Dy3Cr6Zn2 (I-42m)

The starting structure is that of Gd3Ni6Al2 (Im-3m), with Gd replaced by Dy, Ni replaced by Cr, and Al replaced by Zn.

Method
VASP relaxed the atoms and the lattice in PBE, with PBE PAW potentials (Cr_pv, Zn, Dy_3), a 520 eV cutoff, Gaussian smearing of 0.1 eV and 4×4×4 k-points along the computed cell's own vectors. The spins are collinear and spin–orbit coupling is left out, so no moment has an orbital part. An atom's moment is the part within a sphere round it, so the atoms' moments needn't add up to the cell's. In a test, such moments on V to Ni lay typically 0.2 to 0.4 μB from measured ordered moments. In a test, a search of spin orders like the one below ended with antiparallel spins for three in four known antiferromagnets, and with parallel ones for seven in eight ferromagnets.

Computing times, on virtual CPUs of a shared Intel Xeon server
Method | k-points | Work | Runs | Total CPU time
PBE (VASP) | 4×4×4 | 1 cell of 22 atoms, relaxed | 14 | 35 h
A total includes any relaxation, mostly from another method's geometry, and further runs for band edges, spin states, other properties or references, whose cells and meshes can differ.

The 4f electrons of Dy are frozen in the core, as in Dy³⁺, so no computed moment includes theirs. By Hund's rules the free ion has 10 μB, from spin and orbit together, and a crystal's field can lower that. The PBE formation energy is against the pure elements, each relaxed by the same method, and has no fitted corrections. In a test on known compounds, such values lay typically 0.05 eV per atom from measured enthalpies, and over 0.18 in one case of ten.

Results
Net spin moment of the 22-atom cell, without the 4f electrons of Dy: PBE gives 0.02 μB
Formation energy: PBE gives 0.215 eV/atom
Volume: PBE gives 18.36 Å³ per atom

In PBE the state given has antiparallel spins that cancel, and no gap or one of under 0.1 eV. Its spins started with sizes of 3 μB on Cr. The crystal was first relaxed from a start with parallel spins, and two other patterns of signs were then tried at that geometry. The lower lay 63 meV per atom of Cr below the first state, so it was relaxed in its turn and is the one given. The first had no atom with a moment of 0.1 μB or more, with a net moment of 0.00 μB for this cell. An order that wasn't tried may lie lower. The relaxation kept the symmetry of the atoms and their starting spins. Any distortions of under 0.02 Å were then averaged out. The crystal started in the space group Im-3m and ended in I-42m. That change may belong to this one state at 0 K, and need not be seen in a sample.

As the formation energy is positive, the crystal is unstable against its elements in this method.

Structure
The crystal is tetragonal (I-42m). Its 22-atom cell in fractional coordinates:
a, b, c = 8.066, 8.066, 8.066 Å; α, β, γ = 108.95°, 110.52°, 108.95°
Cr 0.331 0.654 0.991
Cr 0.991 0.654 0.331
Cr 0.3698 0 0.6619
Cr 0.6619 0 0.3698
Cr 0.6302 0.2921 0.6302
Cr 0.663 0.34 0.009
Cr 0.3381 0.7079 0.3381
Cr 0.009 0.34 0.663
Cr 0.337 0.346 0.677
Cr 0.677 0.346 0.337
Cr 0.669 0.66 0.323
Cr 0.323 0.66 0.669
Zn 0.0132 0 0.5066
Zn 0.5066 0 0.0132
Zn 0.9868 0.4934 0.9868
Zn 0.4934 0.5066 0.4934
Dy 0.2767 0.2767 0
Dy 0 0.2767 0.2767
Dy 0 0.7233 0.7233
Dy 0.7422 0 0.7422
Dy 0.7233 0.7233 0
Dy 0.2578 0 0.2578

Spin moments in μB, without the 4f electrons of Dy, in the same order of atoms:
PBE: 2.77 2.77 2.78 2.78 −2.78 −2.77 −2.78 −2.77 2.77 2.77 −2.77 −2.77 −0.03 −0.03 0.03 0.03 0.00 0.00 0.00 0.13 0.00 −0.13